Cs2Li2SnO4 (C2/m)

This crystal was modelled from Rb2Li2PbO4 (C2/m) by replacing Pb by Sn, then replacing Rb by Cs.

Our DFT code relaxed the cell in r2SCAN, with our DFT code's soft PAW datasets, plane waves to 500 eV, Gaussian smearing of 0.02 eV. That geometry also served for the hybrid HSE06 (our DFT code). A copy was also relaxed with PBEsol (our DFT code).

Computing times, on virtual CPUs of a shared AMD EPYC server
Method | k-points | One run
r2SCAN (our DFT code) | 8×8×4 | 53 s on 1 CPU
PBEsol (our DFT code) | 8×8×4 | 52 s on 1 CPU
revTPSS (VASP) | 8×8×4 | not given
DD-r2SCANH (our DFT code) | 4×4×3 | 63 s on 1 CPU
HSE06 (our DFT code) | 5×5×3 | 58 s on 1 CPU
RPA@r2SCAN (VASP) | n/a | not given
One run is the wall time to compute the 9-atom cell from scratch, at fixed geometry with those k-points, plus any analysis of its bands, orbitals and charges, which differs between methods. One run of DD-r2SCANH (our DFT code) leaves out the run for its permittivity. Semilocal runs correct the energies, forces and stresses of HSE06 (our DFT code) for a coarse k-mesh, and a single run's time leaves them out. The RPA's time for a cell covers about twenty starts of its program, on the primitive cell and several k-meshes, which count as one run.

The HSE06 k-mesh is coarse, which can put its gap about 0.05 eV off.

{"space_group": "C2/m (No. 12)", "abc_angstrom": [12.431, 3.416, 6.745], "angles": [90, 108.61, 90], "sites": [["Li", "4i", 0.3227, 0, 0.0124], ["O", "4i", 0.1759, 0, 0.1071], ["O", "4i", 0.4848, 0, 0.1939], ["Cs", "4i", 0.1437, 0, 0.5753], ["Sn", "2a", 0, 0, 0]]}

Property | Method and value
Band gap (eV) | r2SCAN gives 3.33, HSE06 gives 4.26, PBEsol gives 2.68
Formation energy (eV/atom) | r2SCAN gives −1.775, PBEsol gives −1.684
Volume per atom (Å³) | r2SCAN gives 15.08, PBEsol gives 14.77
Mean static permittivity | r2SCAN gives 12.3, PBEsol gives 13.5
Bulk modulus (GPa) | PBEsol gives 66
Harmonic-mean electron mass (m_e) | r2SCAN gives 0.459, HSE06 gives 0.414, PBEsol gives 0.419

In r2SCAN the gap is indirect; the valence edge is mainly O p; the conduction edge is mainly Cs s, O p and Sn s. The hybrid DD-r2SCANH in our DFT code disagrees on the band gap, giving 5.57 eV. TM in the program VASP has no result, as its relaxation didn't settle in 14 steps.

At 0 K, r2SCAN finds no imaginary vibration at the zone centre. The RPA's numerical error is about 5 meV per atom in a crystal with a clear gap and 15 in one without, or at times three times that, so it doesn't resolve smaller differences. In RPA@r2SCAN (VASP), at the r2SCAN geometry, this crystal's formation energy from the elements is −1.843 eV/atom.